Zr3PtRhPdAlIn2 (Pm)

Zr3PtRhPdAlIn2 was built from Zr3Rh2PdAl3 (P-62m) by replacing 66.7% of the Al by In in an ordered pattern, then replacing 50% of the Rh by Pt in an ordered pattern.

Method
Structure relaxed by r2SCAN in our DFT code. Relaxed separately: the hybrid HSE06 (our DFT code), PBEsol (our DFT code) and the machine-learned potential MACE-MPA-0.

Computing times, on virtual CPUs of a shared AMD EPYC server
Method | k-points | One run
r2SCAN (our DFT code) | 5×5×10 | 1.9 min on 1 CPU
PBEsol (our DFT code) | 5×5×10 | 85 s on 1 CPU
r2SCAN+rVV10 (VASP) | 5×5×10 | not given
MS-B86bl (VASP) | 5×5×10 | not given
HSE06 (our DFT code) | 5×5×10 | 63 s on 8 CPUs
MACE-MPA-0 | n/a | under 1 s on 1 CPU
One run is the wall time to compute the 9-atom cell from scratch, at fixed geometry with those k-points, plus any analysis of its bands, orbitals and charges, which differs between methods.

HSE06 tends to make a metal's bands too wide and its moments too large, so a GGA is often nearer to measurement. The density of states is a broadened average over interpolated bands, and can be 20% or more from the value at the Fermi level itself.

Structure
The crystal is monoclinic (Pm). Its primitive cell in extended XYZ format, in Å:
9
Lattice="0 -6.5094 -3.7046 0 6.4979 -3.6844 3.4997 0 0" pbc="T T T"
In 1.75 1.719 -6.394
In 1.75 -1.734 -6.405
Al 1.75 -0.004 -1.961
Zr 0 -2.542 -1.57
Zr 0 -0.057 -4.349
Zr 0 2.582 -1.498
Pt 1.75 2.092 -3.603
Rh 1.75 -2.107 -3.616
Pd 0 0.005 -0.16

Properties
Property | r2SCAN | HSE06 | PBEsol | MACE-MPA-0
Formation energy (eV/atom) | −0.877 | −0.963 | −0.812 | −0.772
Volume per atom (Å³) | 18.69 | 18.56 | 18.27 | 18.98
Bulk modulus (GPa) | 144 | n/a | 148 | 116
Density of states within 0.4 eV of E_F (states/eV per atom) | 0.35 | 0.24 | 0.40 | n/a
Shear modulus (GPa) | 68 | n/a | 69 | 43
Debye temperature from elasticity (K) | 340 | n/a | 341 | 272

It has no band gap in r2SCAN. It has none in HSE06 either.

Stability
At 0 K, PBEsol finds no imaginary vibration at the zone centre, though MACE-MPA-0 finds it unstable, with imaginary vibration in a supercell of 36 atoms (down to 53i cm⁻¹).